Computed properties of Ti2AuC (R3m)

This crystal was modelled from Nb2AuC (R3m) by replacing Nb by Ti.

The geometry is from r2SCAN (500 eV cutoff) under symmetry constraints. Values from PBEsol follow a separate relaxation.

Computing times, on virtual CPUs of a shared AMD EPYC server
Method | k-points | One run
r2SCAN | 14×14×14 | 90 s on 1 CPU
PBEsol | 14×14×14 | 50 s on 1 CPU
r2SCAN+SOC | 14×14×14 | 3 min on 1 CPU
HSE06 | 11×11×11 | 48 s on 6 CPUs
HSE12s | 11×11×11 | 47 s on 6 CPUs
One run is the wall time to compute the 4-atom cell from scratch, at fixed geometry with those k-points, plus any analysis of its bands, orbitals and charges, which differs between methods.

The formation energy's elemental references include diamond-cubic C. The plasma energy is the unscreened one, from the bands' slopes on the Fermi surface, which was sampled on a fine grid of its own, and not on the k-mesh. It is not the plasmon's energy, which is shifted by transitions between bands. Among metals that have been measured, Drude fits to optical data mostly come within 10% of such values for simple and noble metals. They are up to about 40% lower for transition metals and their compounds, and lower still for strongly correlated ones. The mean over directions is a root mean square. Spin-orbit coupling can matter with Au: in tests on metals with 5d elements, it lowered the plasma energy by 5% typically and 17% at most. The resistivity is only the part that phonons cause in a perfect, ordered crystal, by the Boltzmann equation with harmonic phonons and no thermal expansion. In tests, half of 74 compounds measured 1.1 to 2 times r2SCAN's value, or 1.2 to 2.1 times PBEsol's, in part from their defects. A quarter measured more, carbides often several times as much, and a few about a third less than was computed. Spin-orbit coupling is left out, and can matter with Au: in tests with Ta, W, Re, Ir and Pt, leaving it out put the resistivity 4 to 36% low. With a mean free path under about 3 nm a real metal's resistivity begins to saturate. That is left out, and may be why PBEsol puts titanium's and vanadium's about 25% high. The mean over directions is the inverse of the mean conductivity, and is near a polycrystal's value.

The crystal is trigonal (R3m). Its primitive cell in JSON:
{"lattice_angstrom": [[3.0597, 0.0, 0.0], [-1.5298, -2.6497, 0.0], [0.0, 1.7665, -6.8427]], "species": ["C", "Ti", "Ti", "Au"], "fractional": [[0.6103, 0.2205, 0.8308], [0.9988, 0.9977, 0.9965], [0.2197, 0.4394, 0.6591], [0.4427, 0.8854, 0.3281]]}

At 0 K, PBEsol finds no imaginary vibration in a supercell of 500 atoms, though the hybrid HSE06 in a DFT program finds it unstable, with imaginary vibration at the zone centre (down to 80i cm⁻¹).

Property | Method and value
Formation energy (eV/atom) | r2SCAN gives −0.741, PBEsol gives −0.699
Volume per atom (Å³) | r2SCAN gives 13.87, PBEsol gives 13.52
Resistivity from phonons at 300 K (mean over directions), in μΩ cm | PBEsol gives 78.6
Drude plasma energy (mean over directions), in eV | r2SCAN gives 3.23, PBEsol gives 3.25

It has no band gap in r2SCAN, and the states at the Fermi level are mainly Ti d. It has none in HSE06 or HSE12s either.